Crystal record: Y4Sb2O (I4/mmm)

Y4Sb2O was modelled from Lu4Sb2O (I4/mmm; itself made from Sm4Bi2O by substitution) by replacing Lu by Y.

Method
The geometry is from PBE (VASP, 520 eV cutoff) under symmetry constraints. Single-point runs followed with LAK (VASP). Values from the machine-learned potential MACE-MPA-0 follow a separate relaxation.

Computing times, on virtual CPUs of a shared server
Method | k-points | One run
PBE (VASP) | 9×9×9 | 4.2 min on 2 CPUs
LAK (VASP) | 9×9×9 | 4.4 min on 8 CPUs
MACE-MPA-0 | n/a | under 1 s on 1 CPU
One run is the wall time to compute the 7-atom cell from scratch, at fixed geometry with those k-points, plus any analysis of its bands, orbitals and charges, which differs between methods.

A machine-learned potential finds that this structure, once disturbed, distorts and gains at least 16 meV per atom. The density of states is a broadened average over interpolated bands, and can be 20% or more from the value at the Fermi level itself.

Structure
The crystal is tetragonal (I4/mmm). Its primitive cell in POSCAR format:
Y4Sb2O
1.0
0 -4.5018 0
-4.5018 0 0
2.2509 -2.2509 -8.463
O Sb Y
1 2 4
Direct
0 0 0
0.6373 0.3627 0.7253
0.3627 0.6373 0.2747
0 0.5 0
0.5 0 0
0.8214 0.1786 0.3572
0.1786 0.8214 0.6428

Properties
Property | PBE | MACE-MPA-0 | LAK
Formation energy (eV/atom) | −1.473 | −1.490 | n/a
Volume per atom (Å³) | 24.50 | 24.36 | n/a
Bulk modulus (GPa) | n/a | 77 | n/a
Density of states at E_F (states/eV per atom) | 0.54 | n/a | 0.42

It has no band gap in PBE, and the states at the Fermi level are mainly Y d.

Stability
At 0 K, MACE-MPA-0 finds it unstable, with imaginary vibration at the zone centre (down to 145i cm⁻¹).